Orthorhombic HfZr2Co4Si4 from first principles

This crystal was modelled from Hf3Co4Si4 (Immm) by replacing 66.7% of the Hf by Zr in an ordered pattern.

How was it computed?
The geometry is from r2SCAN (VASP, 450 eV cutoff) under symmetry constraints. Values from PBEsol (VASP) and the machine-learned potential MACE-MPA-0 follow a separate relaxation.

Computing times, on virtual CPUs of a shared Intel Xeon server
Method | k-points | One run
r2SCAN (VASP) | 8×8×8 | not given
r2SCAN (GPAW) | 8×8×8 | 26 min on 8 CPUs
PBEsol (VASP) | 8×8×8 | not given
MACE-MPA-0 | n/a | under 1 s on 1 CPU
One run is the wall time to compute the 11-atom cell from scratch, at fixed geometry with those k-points, plus any analysis of its bands, orbitals and charges, which differs between methods.

The properties listed below are for a state with no moment on Co. The density of states is a broadened average over interpolated bands, and can be 20% or more from the value at the Fermi level itself.

Where are the atoms?
The crystal is orthorhombic (Imm2). Its primitive cell in POSCAR format:
HfZr2Co4Si4
1.0
-3.7552 0 0
0 6.4231 0
1.8776 -3.2115 -6.3059
Si Co Zr Hf
4 4 2 1
Direct
0.4994 0.6933 0.9988
0.4994 0.3055 0.9988
0.7845 0.7845 0.5689
0.2162 0.2162 0.4324
0.6767 0.9777 0.3535
0.3241 0.0247 0.6481
0.6767 0.3758 0.3535
0.3241 0.6234 0.6481
0.9999 0.9999 0.9999
0.1278 0.6278 0.2557
0.8711 0.3711 0.7423

What does the calculation predict?
Formation energy (eV/atom): r2SCAN gives −0.779, PBEsol gives −0.906, MACE-MPA-0 gives −0.827
Volume per atom (Å³): r2SCAN gives 13.83, PBEsol gives 13.66, MACE-MPA-0 gives 14.20
Bulk modulus (GPa): MACE-MPA-0 gives 194
Density of states within 0.4 eV of E_F (states/eV per atom): r2SCAN gives 0.64, PBEsol gives 0.68

It has no band gap in r2SCAN, and the states at the Fermi level are mainly Co d.

What is known of its stability?
At 0 K, MACE-MPA-0 finds no imaginary vibration in a supercell of 44 atoms. Its r2SCAN energy of mixing from Hf3Co4Si4 and Zr3Co4Si4 in the Immm structure is −8 meV/atom.